Computed properties of LiGe2P3 (Imm2)

LiGe2P3 was modelled from CuGe2P3 (Imm2) by replacing Cu by Li.

Structure relaxed by r2SCAN in our DFT code. Relaxed separately: the hybrid HSE06 (our DFT code), PBEsol (our DFT code) and the machine-learned potential PET-OMAD-S.

Computing times, on virtual CPUs of a shared AMD EPYC server
Method | k-points | One run
r2SCAN (our DFT code) | 10×10×10 | 2 min on 1 CPU
PBEsol (our DFT code) | 10×10×10 | 63 s on 1 CPU
MS2 (GPAW) | 10×10×10 | not given
HSE06 (our DFT code) | 10×10×10 | 53 s on 12 CPUs
PET-OMAD-S | n/a | under 1 s on 1 CPU
One run is the wall time to compute the 6-atom cell from scratch, at fixed geometry with those k-points, plus any analysis of its bands, orbitals and charges, which differs between methods.

The formation energy's elemental references include orthorhombic P.

data_LiGe2P3
_symmetry_space_group_name_H-M 'Imm2'
_symmetry_Int_Tables_number 44
_cell_length_a 3.777
_cell_length_b 11.53
_cell_length_c 5.616
_cell_angle_alpha 90
_cell_angle_beta 90
_cell_angle_gamma 90
loop_
_atom_site_label
_atom_site_fract_x
_atom_site_fract_y
_atom_site_fract_z
P1 0 0.5 0.2423
P2 0 0.1709 0.2641
Li1 0 0 0.0011
Ge1 0 0.3358 0.019

Li has 4 P at 2.38 to 2.46 Å; Ge has 4 P at 2.27 to 2.37 Å.

Property | r2SCAN | HSE06 | PBEsol | PET-OMAD-S
Band gap (eV) | 0.40 | 0.88 | 0.08 | n/a
Formation energy (eV/atom) | −0.217 | −0.208 | −0.157 | −0.165
Volume per atom (Å³) | 20.38 | 20.29 | 20.16 | 20.11
Bulk modulus (GPa) | 60 | 61 | 57 | 55
Harmonic-mean electron mass (m_e) | 0.233 | 0.227 | n/a | n/a
Harmonic-mean hole mass (m_e) | 0.64 | 0.62 | n/a | n/a
Shear modulus (GPa) | 35 | 36 | 29 | 28
Debye temperature from elasticity (K) | 390 | 397 | 360 | 352
Highest TO phonon at Γ (cm⁻¹) | n/a | 465 | 464 | 454

In r2SCAN the gap is indirect; the valence edge is mainly P p; the conduction edge is mainly P p and Ge s.

At 0 K, PBEsol finds no imaginary vibration at the zone centre.